CrMnAl24 (C2/m)

The starting structure is Materials Project mp-1221714.

VASP relaxed the atoms and the lattice in PBE, with PBE PAW potentials (Al, Cr_pv, Mn_pv), a 520 eV cutoff, Gaussian smearing of 0.1 eV and 4×4×3 k-points along the computed cell's own vectors. The spins are collinear and spin–orbit coupling is left out, so no moment has an orbital part. An atom's moment is the part within a sphere round it, so the atoms' moments needn't add up to the cell's.

Computing times, on virtual CPUs of a shared Intel Xeon server
Method | k-points | Work | Runs | Total CPU time
PBE (VASP) | 4×4×3 | 1 cell of 26 atoms, relaxed | 3 | 72 min
A total includes any relaxation, mostly from another method's geometry, and further runs for band edges, spin states, other properties or references, whose cells and meshes can differ.

The PBE formation energy is against the pure elements, each relaxed by the same method, and has no fitted corrections. In a test on known compounds, such values lay typically 0.05 eV per atom from measured enthalpies, and over 0.18 in one case of ten. It doesn't show whether the crystal is stable against other compounds.

Property | Method and value
Net spin moment of the 26-atom cell | PBE gives 0.00 μB
Formation energy | PBE gives −0.081 eV/atom
Volume | PBE gives 16.17 Å³ per atom

In PBE the state given has no atom with a moment of 0.1 μB or more, and no gap or one of under 0.1 eV. Its spins started with sizes of 3 μB on Cr and 4 μB on Mn. The crystal was first relaxed from a start with parallel spins, and one other pattern of signs was then tried at that geometry. That ended with much the same moments as the first. An order that wasn't tried may lie lower. The relaxation kept the symmetry of the atoms and their starting spins. Any distortions of under 0.02 Å were then averaged out.

The crystal is monoclinic (C2/m). Its 26-atom cell in extended XYZ format, in Å:
26
Lattice="5.2804 -3.7402 -0.0018 5.2804 3.7402 -0.0018 -0.0347 0 10.6442" pbc="T T T"
Al 4.289 2.279 4.336
Al 4.267 -1.458 9.652
Al 6.259 1.458 0.989
Al 6.237 -2.279 6.304
Al 4.289 -2.279 4.336
Al 4.267 1.458 9.652
Al 6.259 -1.458 0.989
Al 6.237 2.279 6.304
Al 3.671 2.351 1.618
Al 3.65 -1.385 6.937
Al 6.876 1.385 3.704
Al 6.855 -2.351 9.022
Al 6.876 -1.385 3.704
Al 6.855 2.351 9.022
Al 3.671 -2.351 1.618
Al 3.65 1.385 6.937
Al 2.583 0 0.625
Al 7.854 0 5.941
Al 2.673 0 4.699
Al 7.943 0 10.015
Al 4.631 0 2.725
Al 9.906 0 8.03
Al 0.62 0 2.611
Al 5.895 0 7.916
Cr 0 0 0
Mn 5.263 0 5.32

Spin moments in μB, in the same order of atoms:
PBE: 0.00 0.00 0.00 0.00 0.00 0.00 0.00 0.00 0.00 0.00 0.00 0.00 0.00 0.00 0.00 0.00 0.00 0.00 0.00 0.00 0.00 0.00 0.00 0.00 0.00 0.00